Relaxed structures: TiSiN2O

In TiSiN2O, every Ti atom was replaced by Ge or Zr. Each began in the structure of TiSiN2O, and the atoms and the lattice relaxed within its symmetry.

TiSiN2O (Cc), relaxed in r2SCAN (VASP):
{"group": "Cc", "cell": {"a": 9.546, "b": 5.802, "c": 5.084, "beta": 90.26}, "sites": [["N", "4a", 0.2173, 0.1025, 0.5912], ["N", "4a", 0.2738, 0.3687, 0.1352], ["O", "4a", 0.01, 0.203, 0.2266], ["Si", "4a", 0.1759, 0.1448, 0.265], ["Ti", "4a", 0.3229, 0.3372, 0.7747]]}

TiSiN2O (Cc), relaxed in LDA (GPAW):
{"group": "Cc", "cell": {"a": 9.497, "b": 5.775, "c": 5.058, "beta": 90.16}, "sites": [["N", "4a", 0.2182, 0.1044, 0.593], ["N", "4a", 0.2736, 0.3704, 0.1334], ["O", "4a", 0.0089, 0.2014, 0.2264], ["Si", "4a", 0.1765, 0.1449, 0.2652], ["Ti", "4a", 0.3229, 0.3386, 0.7746]]}

GeSiN2O (Cc), relaxed in r2SCAN (VASP):
{"group": "Cc", "cell": {"a": 9.126, "b": 5.631, "c": 4.985, "beta": 90.75}, "sites": [["Ge", "4a", 0.3223, 0.3423, 0.7757], ["N", "4a", 0.2113, 0.1147, 0.6076], ["N", "4a", 0.2863, 0.3635, 0.133], ["O", "4a", 0.006, 0.2283, 0.2063], ["Si", "4a", 0.1741, 0.1497, 0.27]]}

ZrSiN2O (Cc), relaxed in r2SCAN (VASP):
{"group": "Cc", "cell": {"a": 10.097, "b": 5.701, "c": 5.346, "beta": 91.12}, "sites": [["N", "4a", 0.2338, 0.1029, 0.1576], ["N", "4a", 0.2758, 0.4557, 0.5311], ["O", "4a", 0.4849, 0.2805, 0.2544], ["Si", "4a", 0.3271, 0.3364, 0.2535], ["Zr", "4a", 0.1784, 0.2122, 0.7961]]}

ZrSiN2O (Cc), relaxed in LDA (GPAW):
{"group": "Cc", "cell": {"a": 10.036, "b": 5.615, "c": 5.317, "beta": 91.33}, "sites": [["N", "4a", 0.2351, 0.096, 0.1523], ["N", "4a", 0.2735, 0.456, 0.5306], ["O", "4a", 0.4867, 0.2815, 0.2585], ["Si", "4a", 0.3268, 0.3335, 0.254], ["Zr", "4a", 0.1779, 0.2147, 0.7973]]}

GeSiN2O (Cc), held on the lattice of TiSiN2O, relaxed in r2SCAN (VASP):
{"group": "Cc", "cell": {"a": 9.545, "b": 5.802, "c": 5.085, "beta": 90.26}, "sites": [["Ge", "4a", 0.3209, 0.3476, 0.7717], ["N", "4a", 0.223, 0.1118, 0.6006], ["N", "4a", 0.2736, 0.3677, 0.1232], ["O", "4a", 0.0067, 0.1886, 0.2287], ["Si", "4a", 0.1758, 0.1437, 0.2685]]}

GeSiN2O (Cc), held on the lattice of TiSiN2O, relaxed in PBEsol (VASP):
{"group": "Cc", "cell": {"a": 9.552, "b": 5.807, "c": 5.089, "beta": 90.11}, "sites": [["Ge", "4a", 0.3209, 0.3474, 0.7718], ["N", "4a", 0.223, 0.112, 0.6015], ["N", "4a", 0.2739, 0.3682, 0.1234], ["O", "4a", 0.0065, 0.1908, 0.2271], ["Si", "4a", 0.1757, 0.1441, 0.269]]}

GeSiN2O (Cc), held on the lattice of TiSiN2O, relaxed in LDA (GPAW):
{"group": "Cc", "cell": {"a": 9.497, "b": 5.775, "c": 5.058, "beta": 90.16}, "sites": [["Ge", "4a", 0.3209, 0.3471, 0.7722], ["N", "4a", 0.2222, 0.112, 0.6023], ["N", "4a", 0.2747, 0.3677, 0.1248], ["O", "4a", 0.0065, 0.1933, 0.2239], ["Si", "4a", 0.1756, 0.1444, 0.2696]]}
